Relaxed structures: Au4PbSiP2Sb2

In Au4PbSiP2Sb2, every Sb atom was replaced by As or Bi. Each began in the structure of Au4PbSiP2Sb2, and the atoms and the lattice relaxed within its symmetry.

Au4PbSiP2Bi2 (Amm2), held on the lattice of Au4PbSiP2Sb2, relaxed in PBEsol:
{"group": "Amm2", "cell": {"a": 10.809, "b": 3.565, "c": 11.865}, "sites": [["Au", "2a", 0, 0, 0.7433], ["Au", "2b", 0.5, 0, 0.3613], ["Au", "4c", 0.2362, 0, 0.9686], ["Bi", "4c", 0.3358, 0, 0.1756], ["P", "4c", 0.2036, 0, 0.7783], ["Pb", "2a", 0, 0, 0.4977], ["Si", "2b", 0.5, 0, 0.5527]]}
